Relaxed structures: Cr2Te3

Biaxial strain was applied to Cr2Te3 in the (0001) plane. Positive strain is tensile. The atoms and the rest of the lattice relaxed, so that the only stress is the imposed one.

Cr2Te3 (P-31c), +1% biaxial strain in the (0001) plane, spin-polarized, relaxed in PBEsol (VASP):
{"group": "P-31c", "cell": {"a": 6.83, "c": 11.839}, "sites": [["Cr", "2b", 0, 0, 0], ["Cr", "2c", "1/3", "2/3", 0.25], ["Cr", "4f", "1/3", "2/3", 0.5069], ["Te", "12i", 0.0025, 0.3324, 0.3756]]}

Cr2Te3 (P-31c), +2% biaxial strain in the (0001) plane, spin-polarized, relaxed in PBEsol (VASP):
{"group": "P-31c", "cell": {"a": 6.897, "c": 11.73}, "sites": [["Cr", "2b", 0, 0, 0], ["Cr", "2c", "1/3", "2/3", 0.25], ["Cr", "4f", "1/3", "2/3", 0.5083], ["Te", "12i", 0.0045, 0.3339, 0.3762]]}

Cr2Te3 (P-31c), +3% biaxial strain in the (0001) plane, spin-polarized, relaxed in PBEsol (VASP):
{"group": "P-31c", "cell": {"a": 6.965, "c": 11.627}, "sites": [["Cr", "2b", 0, 0, 0], ["Cr", "2c", "1/3", "2/3", 0.25], ["Cr", "4f", "1/3", "2/3", 0.5097], ["Te", "12i", 0.0065, 0.3354, 0.3769]]}

Cr2Te3 (P-31c), +3% biaxial strain in the (0001) plane, other dimensions held, spin-polarized, relaxed in PBEsol (VASP):
{"group": "P-31c", "cell": {"a": 6.965, "c": 11.952}, "sites": [["Cr", "2b", 0, 0, 0], ["Cr", "2c", "1/3", "2/3", 0.25], ["Cr", "4f", "1/3", "2/3", 0.5098], ["Te", "12i", 0.0089, 0.3374, 0.3788]]}
